Relaxed structures: Ba2BiNbO6

In Ba2BiNbO6, every Ba atom was replaced by Ca or Pb. Each began in the structure of Ba2BiNbO6, and the atoms and the lattice relaxed within its symmetry.

Pb2BiNbO6 (P4/mmm), held on the lattice of Ba2BiNbO6, relaxed in PBEsol (VASP):
{"group": "P4/mmm", "cell": {"a": 4.279, "c": 8.547}, "sites": [["Bi", "1d", 0.5, 0.5, 0.5], ["Nb", "1c", 0.5, 0.5, 0], ["O", "2e", 0, 0.5, 0.5], ["O", "2f", 0, 0.5, 0], ["O", "2h", 0.5, 0.5, 0.2251], ["Pb", "2g", 0, 0, 0.2476]]}
